Crystal record: BeHgGe2As4 (I-4)

This crystal was derived from BeCdSi2As4 (I-4) by replacing Cd by Hg, then replacing Si by Ge.

Method
VASP relaxed the cell in HSE06, with PBE PAW potentials (Be, Ge_d, As, Hg), a 500 eV cutoff, Gaussian smearing of 0.02 eV, 25% exact exchange screened at 0.2 1/Å, and energies, forces and stresses corrected to twice the k-points along each axis by r2SCAN's change. A copy was also relaxed with r2SCAN (VASP) and the machine-learned potential MACE-MPA-0.

Computing times, on virtual CPUs of a shared Intel Xeon server
Method | k-points | One run
HSE06 (VASP) | 3×3×3 | not given
r2SCAN (VASP) | 6×6×6 | not given
rSCAN (GPAW) | 6×6×6 | 3.2 min on 4 CPUs
MACE-MPA-0 | n/a | under 1 s on 1 CPU
One run is the wall time to compute the 8-atom cell from scratch, at fixed geometry with those k-points, plus any analysis of its bands, orbitals and charges, which differs between methods. Semilocal runs correct the energies, forces and stresses of HSE06 (VASP) for a coarse k-mesh, and a single run's time leaves them out.

Spin-orbit coupling is left out of the properties listed below, though the crystal holds Hg. The HSE06 k-mesh is coarse, which can put its gap about 0.05 eV off.

Properties
Band gap (eV): HSE06 gives 0.87, r2SCAN gives 0.42
Formation energy (eV/atom): HSE06 gives −0.117, r2SCAN gives −0.091, MACE-MPA-0 gives −0.030
Volume per atom (Å³): HSE06 gives 22.36, r2SCAN gives 22.48, MACE-MPA-0 gives 23.29
Bulk modulus (GPa): MACE-MPA-0 gives 62
Harmonic-mean electron mass (m_e): r2SCAN gives 0.041
Harmonic-mean hole mass (m_e): r2SCAN gives 0.08

In HSE06 the gap is direct; the valence edge is mainly As p; the conduction edge is mainly As s and Ge s. WC in the program GPAW disagrees on the band gap, giving 0.08 eV. PBEsol in the program VASP disagrees on the band gap, giving 0.08 eV. The hybrid M08-SO in the program VASP has no result, as it failed a test of convergence.

Stability
At 0 K, MACE-MPA-0 finds no imaginary vibration in a supercell of 64 atoms.

Structure
The crystal is tetragonal, I-4 (No. 82), with a = 5.652 Å, c = 11.202 Å. Its sites are Be 2a (0, 0, 0); Ge 2b (0, 0, 1/2), 2c (0, 1/2, 1/4); As 8g (0.225, 0.250, 0.1149); Hg 2d (1/2, 0, 1/4).